Relaxed structures from a DFT study of Fe on Si's site in SiC (F-43m)

They can include metastable forms and reference structures, such as a clean host or a free molecule. Learned potentials proposed many of the starting structures, and made any amorphous part.

A periodic cell (C72FeSi71), relaxed in r2SCAN:
144
Lattice="-8.7134 -6.535 6.535 -8.7134 -6.535 -6.535 8.7134 -6.535 6.535" pbc="T T T"
Si -6.537 -6.546 -4.357
C -7.623 -7.629 -3.263
C -5.445 -5.449 -3.267
Si -10.889 -8.712 -2.178
Si -6.534 -8.716 -2.174
Si -8.713 -6.536 -2.179
Si -4.356 -6.539 -2.177
C -14.154 -11.979 -1.09
C -11.979 -9.802 -1.09
C -7.624 -9.805 -1.088
C -3.268 -9.802 -1.087
C -9.801 -7.624 -1.089
C -5.445 -7.626 -1.088
C -3.268 -5.447 -1.091
Si -10.89 -10.893 -0.001
Si -6.536 -10.893 0.001
Si -2.179 -10.893 0.011
Si -8.713 -8.714 0
Si -4.357 -8.713 0.004
Si -0.001 -8.713 0.001
Si -6.535 -6.535 0
Si -2.179 -6.535 0
Si -4.357 -4.358 -0.004
Si 0 -4.356 -0.001
Si -2.179 -2.178 -0.013
Fe 0 -0.005 -0.001
C -14.152 -14.161 1.093
C -11.98 -11.982 1.09
C -7.624 -11.982 1.089
C -3.273 -11.98 1.093
C 1.097 -11.973 1.097
C -9.803 -9.804 1.088
C -5.447 -9.802 1.091
C -1.092 -9.799 1.092
C -7.625 -7.624 1.089
C -3.268 -7.623 1.09
C 1.088 -7.624 1.088
C -5.445 -5.445 1.087
C -1.088 -5.446 1.087
C -3.268 -3.268 1.087
C 1.093 -3.272 1.09
C -1.099 -1.099 1.097
Si -10.89 -13.072 2.178
Si -6.536 -13.069 2.179
Si -2.179 -13.061 2.18
Si -13.07 -10.894 2.178
Si -8.714 -10.893 2.177
Si -4.361 -10.891 2.18
Si -0.009 -10.891 2.178
Si -10.892 -8.715 2.175
Si -6.537 -8.711 2.178
Si -2.179 -8.71 2.181
Si 2.176 -8.714 2.176
Si -8.712 -6.534 2.178
Si -4.355 -6.531 2.177
Si 0 -6.535 2.179
Si -2.176 -4.356 2.175
Si 2.179 -4.361 2.18
Si 0.01 -2.18 2.177
C -11.978 -14.161 3.269
C -7.624 -14.159 3.267
C -3.27 -14.16 3.269
C -9.802 -11.982 3.266
C -5.448 -11.98 3.269
C -1.091 -11.979 3.271
C -11.981 -9.803 3.267
C -7.624 -9.803 3.267
C -3.267 -9.803 3.268
C 1.088 -9.801 3.269
C -9.804 -7.626 3.263
C -5.443 -7.624 3.266
C -1.089 -7.623 3.269
C 3.265 -7.625 3.266
C -3.265 -5.444 3.267
C 1.09 -5.447 3.269
C -1.088 -3.269 3.268
C 3.268 -3.269 3.268
Si -10.889 -15.249 4.359
Si -6.535 -15.246 4.356
Si -8.713 -13.07 4.357
Si -4.357 -13.067 4.359
Si -10.893 -10.896 4.354
Si -6.537 -10.892 4.359
Si -2.178 -10.891 4.36
Si 2.176 -10.895 4.356
Si -8.722 -8.713 4.356
Si -4.355 -8.712 4.358
Si -0.001 -8.712 4.359
Si 4.352 -8.715 4.354
Si -6.532 -6.524 4.355
Si -2.177 -6.534 4.357
Si 2.178 -6.536 4.357
Si -4.353 -4.356 4.356
Si 0.002 -4.359 4.358
Si 4.357 -4.359 4.358
C -7.623 -16.334 5.445
C -9.802 -14.159 5.447
C -5.445 -14.159 5.445
C -7.625 -11.981 5.447
C -3.267 -11.98 5.447
C 1.088 -11.982 5.446
C -9.805 -9.806 5.441
C -5.443 -9.803 5.447
C -1.089 -9.802 5.447
C 3.265 -9.804 5.444
C -7.612 -7.633 5.437
C -3.266 -7.624 5.447
C 1.089 -7.624 5.447
C 5.439 -7.626 5.443
C -1.088 -5.446 5.446
C 3.267 -5.447 5.446
Si -6.535 -17.427 6.526
Si -4.355 -15.247 6.532
Si -6.535 -13.07 6.535
Si -2.177 -13.07 6.535
Si -4.355 -10.893 6.538
Si 0.001 -10.892 6.535
Si -6.532 -8.712 6.546
Si -2.177 -8.713 6.537
Si 2.178 -8.713 6.534
Si -4.355 -6.536 6.535
Si 0 -6.535 6.535
Si 4.355 -6.535 6.536
C -5.444 -16.337 7.624
C -3.267 -14.161 7.623
C -5.445 -11.982 7.625
C -1.088 -11.982 7.624
C -3.265 -9.804 7.626
C 1.09 -9.802 7.623
C -1.088 -7.624 7.624
C 3.267 -7.624 7.624
Si -4.357 -13.074 8.712
Si -2.175 -10.894 8.714
Si 2.18 -10.89 8.709
Si -4.352 -8.716 8.716
Si 0.002 -8.712 8.712
Si 4.356 -8.713 8.712
C -3.268 -11.983 9.802
C 1.092 -11.977 9.799
C -1.088 -9.802 9.802
C 3.268 -9.803 9.803
Si -2.178 -13.08 10.892
Si 0.009 -10.892 10.892
C -1.098 -11.973 11.974

A periodic cell (C72FeSi71, charge +2, atomic moments summing to 2 μB), relaxed in r2SCAN:
144
Lattice="-8.7134 -6.535 6.535 -8.7134 -6.535 -6.535 8.7134 -6.535 6.535" pbc="T T T"
Fe -8.712 -6.534 -6.534
Si -8.679 -8.731 -4.338
Si -6.516 -6.571 -4.339
C -7.622 -7.625 -3.261
C -5.45 -5.446 -3.271
Si -10.888 -8.711 -2.177
Si -6.53 -8.721 -2.168
Si -8.714 -6.535 -2.168
Si -4.353 -6.542 -2.176
C -11.978 -9.801 -1.091
C -7.625 -9.803 -1.089
C -3.263 -9.808 -1.089
C -9.803 -7.624 -1.089
C -5.444 -7.626 -1.089
C -3.27 -5.445 -1.09
Si -10.889 -10.893 -0.001
Si -6.538 -10.892 0.002
Si -2.197 -10.875 0.037
Si -8.714 -8.716 0.001
Si -4.36 -8.712 0.008
Si -0.001 -8.704 0.001
Si -6.534 -6.535 0.001
Si -2.179 -6.535 0.001
Si -4.36 -4.358 -0.006
Si 0.001 -4.367 0.001
Si -2.196 -2.196 -0.036
C -11.981 -11.982 1.09
C -7.623 -11.981 1.09
C -3.276 -11.98 1.091
C 1.092 -11.981 1.091
C -9.803 -9.804 1.09
C -5.449 -9.801 1.092
C -1.091 -9.798 1.091
C -7.624 -7.624 1.09
C -3.27 -7.625 1.091
C 1.089 -7.625 1.089
C -5.444 -5.445 1.09
C -1.09 -5.446 1.089
C -3.262 -3.263 1.09
C 1.09 -3.273 1.091
C -1.09 -1.087 1.088
Si -10.889 -13.072 2.179
Si -6.538 -13.069 2.179
Si -2.197 -13.034 2.195
Si -13.07 -10.896 2.175
Si -8.718 -10.896 2.175
Si -4.369 -10.885 2.186
Si -0.036 -10.875 2.198
Si -10.898 -8.722 2.169
Si -6.539 -8.711 2.178
Si -2.185 -8.705 2.186
Si 2.175 -8.713 2.176
Si -8.713 -6.535 2.169
Si -4.354 -6.529 2.177
Si 0 -6.536 2.181
Si -2.175 -4.357 2.176
Si 2.184 -4.366 2.187
C -11.978 -14.162 3.27
C -7.624 -14.16 3.268
C -3.263 -14.16 3.263
C -9.803 -11.981 3.268
C -5.449 -11.98 3.27
C -1.093 -11.98 3.275
C -11.984 -9.805 3.266
C -7.624 -9.798 3.273
C -3.272 -9.801 3.269
C 1.089 -9.808 3.263
C -9.805 -7.626 3.261
C -5.451 -7.624 3.273
C -1.09 -7.625 3.268
C 3.264 -7.627 3.266
C -3.265 -5.444 3.265
C 1.089 -5.446 3.268
C -1.09 -3.263 3.263
C 3.271 -3.269 3.27
Si -6.529 -15.24 4.349
Si -10.898 -10.901 4.349
Si -8.749 -8.732 4.338
Si 4.346 -8.721 4.35
Si -6.517 -6.499 4.341
Si -4.345 -4.349 4.349
Si -10.888 -15.248 4.36
Si -8.713 -13.071 4.356
Si -4.36 -13.064 4.358
Si -6.539 -10.893 4.36
Si -2.186 -10.884 4.367
Si 2.175 -10.894 4.358
Si -4.357 -8.71 4.361
Si -0.005 -8.711 4.36
Si -2.177 -6.535 4.357
Si 2.175 -6.537 4.357
Si 0.004 -4.361 4.361
Si 4.356 -4.36 4.361
C -7.623 -16.331 5.445
C -9.803 -14.16 5.447
C -5.443 -14.16 5.444
C -7.624 -11.981 5.447
C -3.27 -11.981 5.446
C 1.09 -11.982 5.446
C -9.803 -9.81 5.445
C -5.451 -9.799 5.446
C -1.09 -9.803 5.446
C 3.265 -9.804 5.444
C -7.624 -7.624 5.447
C -3.268 -7.625 5.446
C 1.09 -7.626 5.445
C 5.439 -7.626 5.444
C -5.437 -5.444 5.444
C -1.091 -5.446 5.445
C 3.267 -5.446 5.446
Si -6.517 -17.41 6.499
Si -4.354 -15.248 6.528
Si -6.534 -13.071 6.536
Si -2.179 -13.071 6.535
Si -4.354 -10.894 6.543
Si -0.001 -10.891 6.535
Si -2.176 -8.714 6.537
Si 2.175 -8.714 6.534
Si -4.345 -6.536 6.535
Si 0 -6.536 6.535
Si 4.345 -6.536 6.534
Si -6.518 -8.73 6.571
C -5.451 -16.343 7.624
C -3.27 -14.161 7.625
C -5.444 -11.981 7.627
C -1.09 -11.982 7.625
C -3.266 -9.805 7.627
C 1.089 -9.804 7.625
C -5.439 -7.627 7.626
C -1.091 -7.626 7.625
C 3.267 -7.625 7.624
Si -4.361 -13.078 8.712
Si -2.175 -10.895 8.713
Si 2.184 -10.885 8.705
Si -4.346 -8.721 8.721
Si 0.004 -8.711 8.71
Si 4.356 -8.71 8.71
C -3.264 -11.982 9.808
C 1.091 -11.98 9.798
C -1.09 -9.808 9.808
C 3.271 -9.801 9.8
Si -2.197 -13.107 10.874
Si 0.035 -10.874 10.875
C -1.091 -11.983 11.982

A periodic cell (C72FeSi71, charge -1, atomic moments summing to 4.2 μB), relaxed in r2SCAN:
144
Lattice="-8.7134 -6.535 6.535 -8.7134 -6.535 -6.535 8.7134 -6.535 6.535" pbc="T T T"
Si -6.535 -6.524 -4.356
C -7.625 -7.623 -3.267
C -5.432 -5.445 -3.253
Si -10.893 -8.716 -2.178
Si -6.539 -8.709 -2.182
Si -8.713 -6.535 -2.182
Si -4.352 -6.531 -2.173
C -11.983 -9.804 -1.087
C -7.623 -9.804 -1.089
C -3.281 -9.787 -1.091
C -9.8 -7.626 -1.089
C -5.45 -7.619 -1.09
C -3.263 -5.445 -1.084
Si -10.894 -10.892 0.002
Si -6.532 -10.892 -0.001
Si -2.179 -10.891 -0.012
Si -8.713 -8.716 0.001
Si -4.361 -8.707 -0.004
Si 0 -8.718 0
Si -6.54 -6.535 0
Si -2.173 -6.534 -0.001
Si -4.361 -4.362 0.003
Si 0 -4.353 0
Si -2.178 -2.179 0.01
Fe 0 -0.001 -0.001
C -11.983 -11.981 1.09
C -7.622 -11.985 1.084
C -3.266 -11.982 1.087
C -9.803 -9.805 1.089
C -5.443 -9.803 1.086
C -1.089 -9.802 1.087
C -7.625 -7.626 1.089
C -3.263 -7.624 1.083
C 1.087 -7.624 1.091
C -5.45 -5.45 1.089
C -1.088 -5.445 1.091
C -3.281 -3.282 1.09
C 1.088 -3.267 1.088
C 1.155 -11.914 1.155
C -1.156 -1.155 1.156
Si -10.893 -13.069 2.178
Si -6.532 -13.072 2.178
Si -2.179 -13.081 2.179
Si -13.069 -10.887 2.182
Si -8.71 -10.898 2.173
Si -4.352 -10.896 2.173
Si 0.009 -10.892 2.178
Si -10.887 -8.709 2.181
Si -6.534 -8.717 2.178
Si -2.175 -8.717 2.173
Si 2.179 -8.713 2.181
Si -8.713 -6.535 2.182
Si -4.352 -6.538 2.172
Si 0 -6.535 2.18
Si -2.18 -4.357 2.182
Si 2.174 -4.353 2.173
Si -0.01 -2.178 2.178
C -11.983 -14.157 3.266
C -7.623 -14.159 3.265
C -3.281 -14.16 3.283
C -9.803 -11.982 3.266
C -5.443 -11.983 3.266
C -1.088 -11.982 3.269
C -11.977 -9.799 3.27
C -7.625 -9.817 3.253
C -3.264 -9.806 3.264
C 1.087 -9.788 3.281
C -9.801 -7.622 3.266
C -5.432 -7.625 3.252
C -1.091 -7.623 3.269
C 3.27 -7.621 3.269
C -3.27 -5.448 3.269
C 1.089 -5.445 3.269
C -1.087 -3.282 3.282
C 3.263 -3.264 3.264
Si -6.539 -15.252 4.361
Si -10.893 -15.248 4.353
Si -8.713 -13.07 4.354
Si -4.361 -13.074 4.362
Si -10.887 -10.888 4.36
Si -6.533 -10.893 4.353
Si -2.175 -10.896 4.353
Si 2.18 -10.888 4.356
Si -8.703 -8.713 4.356
Si -4.357 -8.718 4.352
Si 0.002 -8.708 4.361
Si 4.362 -8.708 4.36
Si -6.535 -6.545 4.355
Si -2.181 -6.536 4.357
Si 2.18 -6.533 4.357
Si -4.361 -4.36 4.361
Si -0.003 -4.361 4.362
Si 4.356 -4.352 4.351
C -7.626 -16.337 5.446
C -9.801 -14.159 5.443
C -7.626 -11.981 5.444
C -3.263 -11.986 5.446
C 1.088 -11.978 5.446
C -9.801 -9.803 5.446
C -5.432 -9.818 5.445
C -1.09 -9.8 5.445
C 3.27 -9.8 5.447
C -7.558 -7.69 5.378
C -3.271 -7.625 5.445
C 1.091 -7.619 5.45
C 5.448 -7.623 5.446
C -5.447 -5.447 5.447
C 3.27 -5.445 5.444
C -5.45 -14.16 5.451
C -1.091 -5.45 5.45
Si -6.535 -17.425 6.546
Si -4.352 -15.243 6.538
Si -6.54 -13.071 6.535
Si -2.173 -13.07 6.535
Si -4.352 -10.898 6.531
Si 0 -10.889 6.534
Si -6.535 -8.714 6.523
Si -2.181 -8.713 6.533
Si 2.18 -8.713 6.536
Si -4.362 -6.535 6.535
Si 0 -6.535 6.535
Si 4.363 -6.535 6.534
C -5.432 -16.322 7.625
C -3.263 -14.154 7.624
C -5.451 -11.981 7.619
C -1.087 -11.979 7.623
C -3.27 -9.801 7.621
C 1.09 -9.8 7.623
C -5.447 -7.623 7.622
C -1.091 -7.62 7.619
C 3.27 -7.625 7.624
Si -4.362 -13.066 8.707
Si -2.18 -10.888 8.712
Si 2.174 -10.896 8.716
Si -4.362 -8.709 8.708
Si -0.002 -8.708 8.708
Si 4.357 -8.717 8.717
C -3.282 -11.98 9.787
C 1.088 -11.981 9.802
C -1.087 -9.788 9.787
C 3.264 -9.806 9.805
Si -2.178 -13.059 10.89
Si -0.01 -10.892 10.891
C -1.155 -11.915 11.914

A periodic cell (C72FeSi71, charge +1, atomic moments summing to 1 μB), relaxed in r2SCAN:
144
Lattice="-8.7134 -6.535 6.535 -8.7134 -6.535 -6.535 8.7134 -6.535 6.535" pbc="T T T"
Si -6.524 -6.559 -4.348
C -7.623 -7.625 -3.264
C -5.446 -5.448 -3.272
Si -10.891 -8.71 -2.178
Si -6.532 -8.718 -2.173
Si -8.713 -6.535 -2.174
Si -4.354 -6.54 -2.178
C -11.979 -9.801 -1.092
C -7.625 -9.802 -1.09
C -3.267 -9.807 -1.089
C -9.802 -7.624 -1.09
C -5.444 -7.625 -1.089
C -3.269 -5.447 -1.091
Si -10.89 -10.89 -0.001
Si -6.537 -10.889 0.002
Si -2.19 -10.882 0.025
Si -8.713 -8.714 0
Si -4.359 -8.713 0.004
Si 0 -8.71 0.001
Si -6.535 -6.535 0
Si -2.179 -6.536 0
Si -4.358 -4.358 -0.004
Si 0.001 -4.361 0
Si -2.19 -2.189 -0.024
Fe 0.001 0 0.001
C -11.978 -11.981 1.089
C -7.622 -11.98 1.09
C -3.276 -11.979 1.092
C 1.101 -11.983 1.084
C -9.802 -9.803 1.09
C -5.447 -9.801 1.092
C -1.09 -9.8 1.091
C -7.623 -7.624 1.091
C -3.27 -7.624 1.091
C 1.09 -7.625 1.088
C -5.445 -5.446 1.089
C -1.088 -5.446 1.087
C -3.268 -3.264 1.089
C 1.091 -3.271 1.091
C -1.099 -1.085 1.083
Si -4.359 -15.246 2.177
Si -10.889 -13.071 2.18
Si -6.536 -13.069 2.179
Si -2.188 -13.046 2.187
Si -13.067 -10.895 2.177
Si -8.714 -10.892 2.178
Si -4.363 -10.887 2.184
Si -0.022 -10.886 2.184
Si -10.894 -8.718 2.173
Si -6.535 -8.71 2.179
Si -2.181 -8.706 2.183
Si 2.178 -8.714 2.174
Si -8.713 -6.536 2.174
Si -4.355 -6.531 2.178
Si 0 -6.536 2.178
Si -2.177 -4.357 2.174
Si 2.181 -4.364 2.183
Si 0.022 -2.184 2.185
C -5.445 -16.336 3.267
C -11.977 -14.163 3.269
C -7.625 -14.159 3.267
C -3.265 -14.157 3.263
C -9.8 -11.981 3.267
C -5.447 -11.979 3.27
C -1.09 -11.98 3.271
C -11.98 -9.804 3.267
C -7.62 -9.797 3.274
C -3.267 -9.801 3.268
C 1.093 -9.81 3.262
C -9.803 -7.626 3.265
C -5.447 -7.622 3.272
C -1.088 -7.624 3.269
C 3.265 -7.628 3.266
C -3.265 -5.443 3.265
C 1.087 -5.446 3.268
C -1.092 -3.261 3.261
C 3.268 -3.269 3.269
Si -6.525 -6.511 4.349
Si -10.89 -15.249 4.361
Si -6.532 -15.241 4.353
Si -8.712 -13.07 4.357
Si -4.357 -13.066 4.357
Si -10.893 -10.899 4.353
Si -6.535 -10.892 4.361
Si -2.181 -10.888 4.363
Si 2.18 -10.896 4.357
Si -8.735 -8.72 4.351
Si -4.354 -8.711 4.358
Si -0.001 -8.714 4.357
Si 4.351 -8.718 4.352
Si -2.177 -6.534 4.356
Si 2.176 -6.537 4.356
Si -4.349 -4.352 4.351
Si 0.001 -4.357 4.357
Si 4.354 -4.36 4.359
C -7.622 -16.334 5.444
C -9.802 -14.16 5.448
C -5.443 -14.158 5.445
C -7.623 -11.98 5.448
C -3.267 -11.981 5.447
C 1.09 -11.981 5.444
C -9.803 -9.806 5.445
C -5.445 -9.799 5.447
C -1.088 -9.803 5.446
C 3.267 -9.804 5.444
C -3.265 -7.625 5.446
C 1.091 -7.626 5.446
C 5.439 -7.626 5.444
C -5.436 -5.444 5.443
C -1.091 -5.445 5.445
C 3.265 -5.446 5.446
C -9.813 -18.52 5.452
C -7.613 -7.621 5.452
Si -6.522 -17.417 6.51
Si -4.354 -15.247 6.531
Si -6.533 -13.071 6.536
Si -2.177 -13.07 6.536
Si -4.354 -10.893 6.54
Si 0.001 -10.892 6.535
Si -2.176 -8.716 6.537
Si 2.177 -8.716 6.534
Si -4.348 -6.535 6.535
Si 0 -6.535 6.535
Si 4.348 -6.535 6.535
Si -6.523 -8.724 6.56
C -5.445 -16.342 7.624
C -3.268 -14.16 7.624
C -5.443 -11.982 7.626
C -1.088 -11.981 7.627
C -3.266 -9.804 7.627
C 1.089 -9.803 7.625
C -5.437 -7.627 7.627
C -1.09 -7.626 7.625
C 3.266 -7.624 7.624
Si -4.358 -13.075 8.714
Si -2.178 -10.896 8.714
Si 2.182 -10.888 8.708
Si -4.35 -8.718 8.719
Si 0.002 -8.713 8.713
C -3.266 -11.983 9.807
C 1.091 -11.98 9.8
C -1.092 -9.809 9.809
Si -2.188 -13.094 10.883
Si 0.023 -10.886 10.886

A periodic cell (C36FeSi35, charge +2, net moment 2 μB), relaxed in HSE06:
72
Lattice="0 -4.3567 8.7134 8.7134 0 4.3567 -4.3567 8.7134 0" pbc="T T T"
C 1.103 1.101 1.101
C -1.092 3.272 1.095
Si 2.2 -0.035 2.197
Si -0.037 2.19 2.198
Si -2.18 4.354 2.194
Si 0.002 6.521 2.176
C 1.093 -1.089 3.275
C -1.098 1.093 3.282
C 3.264 1.09 3.262
C 1.089 3.261 3.266
C -1.087 5.444 3.269
C 3.267 5.431 3.261
C 1.086 7.619 3.261
Si 2.164 6.513 4.313
Si 0.004 0.004 4.365
Si 4.354 -0.003 4.355
Si 2.176 2.176 4.358
Si 6.516 2.196 4.397
Si 4.356 4.348 4.362
Si -0.002 4.357 4.355
Si -2.164 6.538 4.358
C 3.272 -1.087 5.445
C 1.086 1.092 5.446
C 5.435 1.092 5.447
C 3.265 3.267 5.442
C -3.265 5.451 5.44
C 1.104 5.455 5.441
C 3.27 7.624 5.446
C -1.095 3.267 5.451
C 5.447 5.436 5.45
Si 0.038 -2.156 6.518
Si 4.368 -2.17 6.526
Si 2.184 0.011 6.527
Si 0.001 2.182 6.536
Si 4.345 2.186 6.54
Si -2.161 4.397 6.519
Si 2.182 4.356 6.53
Si 6.517 0.041 6.553
Si 4.398 6.519 6.554
C 1.092 -1.079 7.621
C 5.453 -1.09 7.621
C -1.097 1.095 7.623
C 3.267 1.088 7.624
C -3.266 3.266 7.625
C 1.089 3.27 7.619
C 5.441 3.266 7.629
C -1.076 5.452 7.619
C 3.267 5.454 7.617
Fe 0.002 -4.347 8.713
Si 2.197 -2.162 8.675
Si 6.541 -2.176 8.714
Si -0.001 0.004 8.717
Si 4.352 0.003 8.709
Si 2.171 2.173 8.701
Si 6.523 2.186 8.725
Si 0.009 4.353 8.709
Si 4.359 4.359 8.709
Si -2.162 2.159 8.754
C 5.454 -3.266 9.804
C 3.27 -1.097 9.803
C 7.62 -1.09 9.81
C 1.091 1.084 9.8
C 5.441 1.093 9.817
C -1.081 3.264 9.803
C 3.263 3.264 9.791
Si 4.36 -2.184 10.891
Si 2.171 -0.014 10.882
Si 6.532 0 10.9
Si 4.313 2.158 10.873
Si 2.163 4.318 10.871
C 7.617 -3.263 11.973
C 5.449 -1.098 11.981

A periodic cell (C36FeSi35, charge +1, net moment 1 μB), relaxed in HSE06:
72
Lattice="0 -4.3567 8.7134 8.7134 0 4.3567 -4.3567 8.7134 0" pbc="T T T"
Fe -0.001 0.003 0.003
C 1.091 1.106 1.094
C -1.094 3.271 1.096
Si 2.183 -0.023 2.186
Si -0.026 2.185 2.192
Si 2.173 4.346 2.176
Si -2.181 4.353 2.19
Si 0 6.526 2.181
C 1.09 -1.091 3.274
C -1.098 1.089 3.277
C 3.261 1.087 3.265
C 1.086 3.263 3.27
C -1.092 5.443 3.271
C 3.264 5.432 3.267
C 1.085 7.619 3.267
Si 2.168 6.519 4.333
Si 0 0.001 4.363
Si 4.352 -0.004 4.358
Si 2.173 2.175 4.359
Si 6.522 2.188 4.385
Si 4.354 4.349 4.363
Si -0.006 4.355 4.359
Si -2.173 6.535 4.361
C 3.267 -1.09 5.448
C 1.085 1.089 5.448
C 5.437 1.089 5.449
C 3.263 3.264 5.447
C -3.268 5.446 5.445
C 1.093 5.446 5.446
C 3.273 7.612 5.443
C -1.098 3.263 5.453
C 5.445 5.435 5.453
Si 0.024 -2.166 6.528
Si 4.362 -2.175 6.532
Si 2.18 0.005 6.534
Si 6.528 0.022 6.541
Si -0.003 2.177 6.539
Si 4.348 2.179 6.541
Si -2.177 4.378 6.535
Si 2.178 4.353 6.535
Si 4.381 6.522 6.549
C 1.09 -1.083 7.624
C 5.45 -1.094 7.622
C -1.096 1.089 7.627
C 3.265 1.086 7.626
C -3.275 3.254 7.633
C 1.086 3.266 7.625
C 5.441 3.263 7.629
C -1.083 5.447 7.624
C 3.266 5.445 7.623
Si 2.188 -2.17 8.692
Si 6.539 -2.18 8.716
Si -0.002 0.002 8.719
Si 4.353 -0.001 8.712
Si -2.171 2.165 8.743
Si 2.173 2.173 8.709
Si 6.525 2.18 8.723
Si 0.003 4.353 8.715
Si 4.356 4.354 8.714
C 5.451 -3.269 9.809
C 3.268 -1.094 9.804
C 7.621 -1.09 9.808
C 1.089 1.085 9.805
C 5.44 1.087 9.812
C -1.087 3.263 9.807
C 3.263 3.263 9.799
Si 4.357 -2.183 10.894
Si 6.532 -0.002 10.898
Si 4.327 2.162 10.884
Si 2.173 4.331 10.889
C 7.623 -3.256 11.984
C 5.445 -1.095 11.984

A periodic cell (C36FeSi35), relaxed in HSE06:
72
Lattice="0 -4.3567 8.7134 8.7134 0 4.3567 -4.3567 8.7134 0" pbc="T T T"
C 1.096 1.097 1.095
C -1.091 3.269 1.092
Si 2.179 -0.008 2.177
Si -0.007 2.177 2.178
Si 2.179 4.349 2.176
Si -2.178 4.357 2.181
Si 0.002 6.532 2.177
C 1.092 -1.089 3.271
C -1.094 1.094 3.272
C 3.268 1.088 3.267
C 1.088 3.268 3.269
C -1.088 5.445 3.268
C 3.266 5.438 3.265
C 1.087 7.621 3.265
Si 2.182 6.536 4.346
Si -0.001 0.003 4.356
Si 4.358 0 4.356
Si -2.182 2.181 4.363
Si 2.177 2.177 4.356
Si 6.535 2.178 4.366
Si 0.001 4.357 4.357
Si 4.357 4.357 4.358
Si -2.176 6.537 4.357
C 3.27 -1.089 5.446
C 1.087 1.091 5.446
C 5.442 1.091 5.448
C -1.092 3.27 5.446
C 3.266 3.267 5.445
C -3.266 5.449 5.442
C 1.093 5.449 5.442
C 5.447 5.442 5.448
C 3.268 7.624 5.447
Si 0.009 -2.177 6.536
Si 4.363 -2.175 6.533
Si 2.179 0.002 6.533
Si 6.538 0.01 6.533
Si -0.003 2.181 6.536
Si 4.354 2.18 6.536
Si -2.182 4.367 6.538
Si 2.18 4.359 6.533
Si 4.367 6.538 6.535
C 1.092 -1.086 7.623
C 5.447 -1.088 7.623
C -1.09 1.089 7.627
C 3.267 1.087 7.623
C -3.267 3.265 7.623
C 1.089 3.267 7.622
C 5.445 3.266 7.625
C -1.084 5.448 7.62
C 3.269 5.446 7.623
Fe 0.003 -4.353 8.714
Si 2.179 -2.18 8.705
Si 6.538 -2.177 8.713
Si 0 -0.001 8.715
Si 4.357 -0.001 8.713
Si -2.18 2.18 8.723
Si 2.178 2.177 8.711
Si 0.001 4.357 8.711
Si 4.358 4.357 8.714
C 5.448 -3.269 9.801
C 3.271 -1.091 9.801
C 7.625 -1.086 9.803
C 1.092 1.086 9.802
C 5.442 1.089 9.807
C -1.085 3.265 9.803
C 3.266 3.265 9.798
Si 4.359 -2.181 10.892
Si 6.535 0.001 10.895
Si 4.346 2.178 10.893
Si 2.181 4.348 10.893
C 7.621 -3.263 11.977
C 5.445 -1.09 11.983

A periodic cell (C36FeSi35, charge -1, net moment 5 μB), relaxed in HSE06:
72
Lattice="0 -4.3567 8.7134 8.7134 0 4.3567 -4.3567 8.7134 0" pbc="T T T"
Fe 0.001 0.002 0.001
C -1.087 3.267 1.09
C 1.161 1.157 1.157
Si 2.184 0.012 2.182
Si 0.016 2.183 2.179
Si -2.176 4.358 2.176
Si 2.184 4.363 2.184
Si 0.001 6.539 2.18
C 1.093 -1.09 3.265
C -1.086 1.093 3.258
C 3.284 1.092 3.284
C 1.095 3.284 3.279
C -1.089 5.447 3.267
C 3.265 5.454 3.271
C 1.09 7.624 3.27
Si 0.001 0.005 4.344
Si 6.535 2.184 4.346
Si 4.366 0.002 4.363
Si -2.173 2.175 4.352
Si 2.184 2.185 4.358
Si 0.001 4.358 4.358
Si 4.353 4.369 4.358
Si -2.181 6.535 4.357
Si 2.174 6.534 4.371
C 3.268 -1.09 5.446
C 1.093 1.088 5.44
C 5.451 1.092 5.449
C -1.079 3.263 5.43
C -3.266 5.444 5.446
C 5.448 5.447 5.45
C 3.27 3.273 5.451
C 1.075 5.436 5.452
C 3.201 7.556 5.514
Si -0.011 -2.176 6.529
Si 4.351 -2.182 6.539
Si 2.177 -0.003 6.535
Si 6.535 -0.01 6.536
Si 0 2.174 6.531
Si 4.36 2.179 6.535
Si -2.179 4.342 6.532
Si 2.175 4.357 6.541
Si 4.346 6.533 6.54
C 1.093 -1.095 7.62
C 5.429 -1.091 7.63
C -1.074 1.072 7.622
C 3.265 1.09 7.621
C -3.2 3.197 7.559
C 1.084 3.262 7.625
C 5.448 3.267 7.624
C -1.098 5.442 7.621
C 3.267 5.43 7.641
Si 2.182 -2.176 8.724
Si 6.528 -2.179 8.712
Si 0.007 -0.008 8.713
Si 4.356 0.001 8.713
Si -2.174 2.174 8.704
Si 2.179 2.178 8.716
Si 4.357 4.35 8.723
Si -0.011 4.356 8.709
C 5.427 -3.269 9.79
C 3.276 -1.071 9.805
C 7.624 -1.078 9.782
C 1.089 1.088 9.805
C 5.447 1.082 9.785
C -1.091 3.264 9.804
C 3.265 3.261 9.807
Si 4.357 -2.171 10.893
Si 6.536 0.002 10.884
Si 4.368 2.175 10.891
Si 2.174 4.368 10.891
C 7.555 -3.199 11.913
C 5.434 -1.07 11.981
